Relaxed structures: ZrVMnOs

Films of ZrVMnOs with (110) faces were cut to different thicknesses. Each has the bulk's composition, and bare surfaces. The in-plane lattice was held at the bulk's, and all atoms relaxed.

The (110) surface of ZrVMnOs (F-43m), 4.4 Å film, relaxed in PBE (GPAW) (doubtful):
8
Lattice="6.1996 0 0 0 4.3837 0 0 0 15.193" pbc="T T F"
Zr 4.643 0 6.222
Os 2.9 2.192 6.669
V 1.57 0 6.838
Mn 0.186 2.192 6.772
Mn 3.286 0 8.421
V 4.67 2.192 8.355
Os 6 0 8.524
Zr 1.544 2.192 8.971

The (110) surface of ZrVMnOs (F-43m), 6.6 Å film, relaxed in PBE (GPAW) (doubtful):
12
Lattice="6.1996 0 0 0 4.3837 0 0 0 17.3859" pbc="T T F"
Zr 4.667 0 6.284
Os 3.062 2.192 6.626
V 1.579 0 6.683
Mn 0.077 2.192 6.651
Mn 3.133 0 8.693
Os 6.061 0 8.693
Zr 1.513 2.192 8.693
V 4.621 2.192 8.693
V 1.579 0 10.703
Mn 0.077 2.192 10.735
Os 3.062 2.192 10.76
Zr 4.667 0 11.102

The (110) surface of ZrVMnOs (F-43m), 8.8 Å film, relaxed in PBE (GPAW) (doubtful):
16
Lattice="6.1996 0 0 0 4.3837 0 0 0 19.5789" pbc="T T F"
Zr 4.66 0 6.228
Os 3.008 2.192 6.611
V 1.585 0 6.718
Mn 0.082 2.192 6.702
V 4.658 2.192 8.462
Mn 3.11 0 8.583
Os 6.15 0 8.608
Zr 1.544 2.192 8.815
Zr 4.644 0 10.764
Mn 0.01 2.192 10.996
Os 3.05 2.192 10.97
V 1.558 0 11.117
Mn 3.182 0 12.877
V 4.685 2.192 12.861
Os 6.108 0 12.968
Zr 1.56 2.192 13.351
